PtGeO2 (R-3m)

This crystal was modelled from PtCoO2 (R-3m) by replacing Co by Ge.

How was it computed?
VASP relaxed the cell in PBEsol, with PBE PAW potentials (O, Ge_d, Pt), a 520 eV cutoff, Gaussian smearing of 0.1 eV.

Computing times, on virtual CPUs of a shared server
Method | k-points | One run
PBEsol (VASP) | 16×16×16 | 2.4 min on 1 CPU
r2SCAN (VASP) | 16×16×16 | 8 min on 2 CPUs
One run is the wall time to compute the 4-atom cell from scratch, at fixed geometry with those k-points, plus any analysis of its bands, orbitals and charges, which differs between methods.

A machine-learned potential finds that this structure, once disturbed, distorts and gains at least 81 meV per atom. The plasma energy is the unscreened one, from the bands' slopes on the Fermi surface, which was sampled on a fine grid of its own, and not on the k-mesh. It is not the plasmon's energy, which is shifted by transitions between bands. Among metals that have been measured, Drude fits to optical data mostly come within 10% of such values for simple and noble metals. They are up to about 40% lower for transition metals and their compounds, and lower still for strongly correlated ones. The mean over directions is a root mean square. Spin-orbit coupling can matter with Pt: in tests on metals with 5d elements, it lowered the plasma energy by 5% typically and 17% at most. The product ρλ of resistivity and mean free path follows from the Fermi surface alone, which was sampled on a fine grid of its own, and not on the k-mesh. It assumes one mean free path λ for all electrons, and gives neither ρ nor λ by itself. The smaller it is, the less resistivity a thin film's or wire's surfaces add. As a guide to real films it is rough: among metals that have been measured, fits to resistivity against thickness match it for some, and are larger for most, at times tenfold. The mean over directions is a harmonic one, and can be far from the value in any one direction: here the values in the basal plane and along c differ by a factor of up to 1.9. Spin-orbit coupling can matter with Pt: in tests on W and Pt, it raised ρλ by 10 to 25%.

Where are the atoms?
The crystal is trigonal (R-3m). Its primitive cell in JSON:
{"lattice_angstrom": [[1.5029, 2.6031, 0.0], [-1.5029, 2.6031, 0.0], [0.0, -1.7354, 6.2302]], "species": ["O", "O", "Ge", "Pt"], "fractional": [[0.8915, 0.8915, 0.6746], [0.1085, 0.1085, 0.3254], [0.5, 0.5, 0.5], [0.0, 0.0, 0.0]]}

What does the calculation predict?
Formation energy (eV/atom): PBEsol gives −0.728
Volume per atom (Å³): PBEsol gives 12.19
Drude plasma energy (mean over directions), in eV: PBEsol gives 4.55
Resistivity times mean free path, ρλ (mean over directions), in 10⁻¹⁶ Ω m²: PBEsol gives 12.6

It has no band gap in PBEsol, and the states at the Fermi level are mainly Pt d and O p. The machine-learned potential PET-MAD-S 1.6 has no result, as it relaxes the crystal to another structure.